Relaxed structures: Au2SnS3

In Au2SnS3, every Sn atom was replaced by Si, Hf or Pb. Each began in the structure of Au2SnS3, and the atoms and the lattice relaxed within its symmetry.

Au2PbS3 (Cc), held on the lattice of Au2SnS3, relaxed in PBE (VASP):
{"group": "Cc", "cell": {"a": 7.769, "b": 15.689, "c": 6.509, "beta": 91.28}, "sites": [["Au", "4a", 0.3546, 0.2251, 0.3967], ["Au", "4a", 0.3841, 0.2298, 0.9044], ["Pb", "4a", 0.0787, 0.0761, 0.06], ["S", "4a", 0.0206, 0.0761, 0.6703], ["S", "4a", 0.3197, 0.3259, 0.6489], ["S", "4a", 0.395, 0.1228, 0.1486]]}
